Crystal record: Y2NiSi4O12 (C2/m)

The starting structure is that of Tb2CuGe4O12 (P-1), with Cu replaced by Ni, Tb replaced by Y, and Ge replaced by Si.

VASP relaxed the atoms and the lattice in PBE+U, with PBE PAW potentials (O, Si, Ni_pv, Y_sv), a 520 eV cutoff, Gaussian smearing of 0.05 eV, U = 6.2 eV on Ni d and 5×4×4 k-points along the computed cell's own vectors. r2SCAN was run once at that geometry, with no U, from the same starting spins. The spins are collinear and spin–orbit coupling is left out, so no moment has an orbital part. An atom's moment is the part within a sphere round it, so the atoms' moments needn't add up to the cell's. In a test, such moments on V to Ni lay typically 0.2 to 0.4 μB from measured ordered moments.

Computing times, on virtual CPUs of a shared server
Method | k-points | Work | Runs | Total CPU time
PBE+U (VASP) | 5×4×4 | 1 cell of 19 atoms, relaxed | 2 | 37 min
r2SCAN (VASP) | 5×4×4 | 1 cell of 19 atoms, fixed geometry | 1 | 60 min
A total includes any relaxation, mostly from another method's geometry, and further runs for band edges, spin states, other properties or references, whose cells and meshes can differ.

The PBE+U formation energy is against the pure elements, each relaxed by the same method but with no U on Ni. It includes the fitted corrections of Wang et al. (2021) that the Materials Project uses: −0.687 eV for each O and −2.541 eV for each Ni. In a test on known compounds, such values lay typically 0.05 eV per atom from measured enthalpies, and over 0.18 in one case of ten. It doesn't show whether the crystal is stable against other compounds.

Net spin moment of the 19-atom cell: PBE+U gives 2.00 μB, r2SCAN gives 2.00 μB
Formation energy: PBE+U gives −3.291 eV/atom
Volume: PBE+U gives 12.64 Å³ per atom

In PBE+U the state given has parallel spins, and a gap at the computed k-points. Its spins started with sizes of 3 μB on Ni. The crystal was relaxed from a start with parallel spins. No other order was tried, so the true one is left open. The relaxation kept the symmetry of the atoms and their starting spins. Any distortions of under 0.02 Å were then averaged out. The crystal started in the space group P-1 and ended in C2/m.

The crystal is monoclinic, C2/m (No. 12), with a = 7.014 Å, b = 14.567 Å, c = 4.797 Å, β = 101.5°. These and the sites are of the conventional cell, and the computed one has 19 atoms.

Element | Site | Position | Spin moment in PBE+U (μB) | Spin moment in r2SCAN (μB)
O | 8j | 0.2431, 0.3139, 0.2200 | 0.00 | 0.00
O | 4h | 0, 0.3883, 1/2 | 0.00 | 0.00
O | 4i | 0.2649, 0, 0.7319 | 0.02 | 0.02
O | 8j | 0.1223, 0.1014, 0.2710 | 0.02 | 0.04
Si | 8j | 0.2805, 0.1008, 0.5685 | 0.00 | 0.00
Ni | 2a | 0, 0, 0 | 1.82 | 1.73
Y | 4g | 0, 0.2198, 0 | 0.00 | 0.00